Relaxed structures: Pb2HgSnS4

In Pb2HgSnS4, a fraction x of the Pb atoms was replaced by Zn. Every composition used one cell of 8 atoms with 2 of these sites, and the atoms and the lattice relaxed.

Pb2HgSnS4 (Pmm2), relaxed in HSE06:
{"group": "Pmm2", "cell": {"a": 4.094, "b": 5.875, "c": 8.26}, "sites": [["Hg", "1d", 0.5, 0.5, 0.3579], ["Pb", "1a", 0, 0, 0.1267], ["Pb", "1d", 0.5, 0.5, 0.8578], ["S", "1b", 0, 0.5, 0.1548], ["S", "1b", 0, 0.5, 0.6141], ["S", "1c", 0.5, 0, 0.3931], ["S", "1c", 0.5, 0, 0.8816], ["Sn", "1a", 0, 0, 0.6141]]}

ZnPbHgSnS4 (Pmm2), unstable to distortion according to a learned potential, relaxed in PBEsol:
{"group": "Pmm2", "cell": {"a": 3.845, "b": 5.693, "c": 7.961}, "sites": [["Hg", "1d", 0.5, 0.5, 0.3665], ["Pb", "1d", 0.5, 0.5, 0.8816], ["S", "1b", 0, 0.5, 0.1423], ["S", "1b", 0, 0.5, 0.6015], ["S", "1c", 0.5, 0, 0.3605], ["S", "1c", 0.5, 0, 0.9348], ["Sn", "1a", 0, 0, 0.5993], ["Zn", "1a", 0, 0, 0.1133]]}

ZnPbHgSnS4 (Pmm2), unstable to distortion according to a learned potential, relaxed in HSE06:
{"group": "Pmm2", "cell": {"a": 3.878, "b": 5.776, "c": 8.169}, "sites": [["Hg", "1d", 0.5, 0.5, 0.367], ["Pb", "1d", 0.5, 0.5, 0.885], ["S", "1b", 0, 0.5, 0.1423], ["S", "1b", 0, 0.5, 0.5963], ["S", "1c", 0.5, 0, 0.3688], ["S", "1c", 0.5, 0, 0.9428], ["Sn", "1a", 0, 0, 0.592], ["Zn", "1a", 0, 0, 0.1058]]}

Zn2HgSnS4 (Pmm2), unstable to distortion according to a learned potential, relaxed in PBEsol:
{"group": "Pmm2", "cell": {"a": 3.695, "b": 5.348, "c": 7.589}, "sites": [["Hg", "1d", 0.5, 0.5, 0.3701], ["S", "1b", 0, 0.5, 0.0973], ["S", "1b", 0, 0.5, 0.6545], ["S", "1c", 0.5, 0, 0.342], ["S", "1c", 0.5, 0, 0.893], ["Sn", "1a", 0, 0, 0.6326], ["Zn", "1a", 0, 0, 0.1225], ["Zn", "1d", 0.5, 0.5, 0.888]]}

Zn2HgSnS4 (Pmm2), unstable to distortion according to a learned potential, relaxed in HSE06:
{"group": "Pmm2", "cell": {"a": 3.74, "b": 5.407, "c": 7.709}, "sites": [["Hg", "1d", 0.5, 0.5, 0.3724], ["S", "1b", 0, 0.5, 0.0967], ["S", "1b", 0, 0.5, 0.6498], ["S", "1c", 0.5, 0, 0.3343], ["S", "1c", 0.5, 0, 0.8874], ["Sn", "1a", 0, 0, 0.6385], ["Zn", "1a", 0, 0, 0.1295], ["Zn", "1d", 0.5, 0.5, 0.8913]]}
